CuAg3Zn2Sn2S8 (P1)

This crystal was derived from Cu2ZnSnS4 (Pmn21) by rearranging the Zn and Sn atoms into a pattern of space group Pmc21, then replacing 75% of the Cu by Ag in an ordered pattern.

How was it computed?
r2SCAN: meta-GGA DFT (our DFT code), gave the structure
HSE06: hybrid DFT (our DFT code), at the r2SCAN geometry

Computing times, on virtual CPUs of a shared AMD EPYC server
Method | k-points | One run
r2SCAN (our DFT code) | 3×4×4 | 2.7 min on 1 CPU
r2SCAN (GPAW) | 3×4×4 | not given
r2SCAN-L (VASP) | 3×4×4 | not given
r2SCAN+SOC (our DFT code) | 3×4×4 | 1.8 min on 4 CPUs
revM06 (VASP) | 2×2×2 | not given
HSE06 (our DFT code) | 2×2×2 | 80 s on 1 CPU
One run is the wall time to compute the 16-atom cell from scratch, at fixed geometry with those k-points, plus any analysis of its bands, orbitals and charges, which differs between methods.

The formation energy's elemental references include the S8 molecule.

What does the calculation predict?
Band gap (eV): r2SCAN gives 0.29, HSE06 gives 0.98
Formation energy (eV/atom): r2SCAN gives −0.477
Volume per atom (Å³): r2SCAN gives 22.26

The r2SCAN gap is so narrow that the bands may be crossed or inverted. revM06 typically makes a semiconductor's gap 1.3 eV too wide. The hybrid revM06 in the program VASP disagrees on the band gap, giving 2.64 eV. LDA in the program GPAW disagrees on the band gap, giving 0.00 eV.

What is known of its stability?
At 0 K, PBEsol in our DFT code finds no imaginary vibration at the zone centre. Its r2SCAN energy of mixing from Cu2ZnSnS4 and Ag2ZnSnS4 in the Pmc21 structure is +6 meV/atom.

Where are the atoms?
The crystal is triclinic (P1). Its primitive cell in POSCAR format:
CuAg3Zn2Sn2S8
1.0
7.7626 -0.0156 -0.0138
-0.0135 6.9826 0.0184
-0.0114 0.0176 6.5699
S Ag Cu Zn Sn
8 3 1 2 2
Direct
0.996 0.6469 0.1606
0.5155 0.3382 0.645
0.9787 0.3491 0.6584
0.5046 0.667 0.1452
0.2446 0.8263 0.6198
0.2423 0.1791 0.1232
0.762 0.8603 0.6114
0.7569 0.1798 0.1611
0.2285 0.8369 0.0017
0.2291 0.1799 0.51
0.7779 0.8545 0.9927
0.7587 0.1811 0.5127
0.9975 0.6438 0.506
0.9945 0.3589 0.0067
0.5047 0.3349 0.0263
0.5086 0.6764 0.5217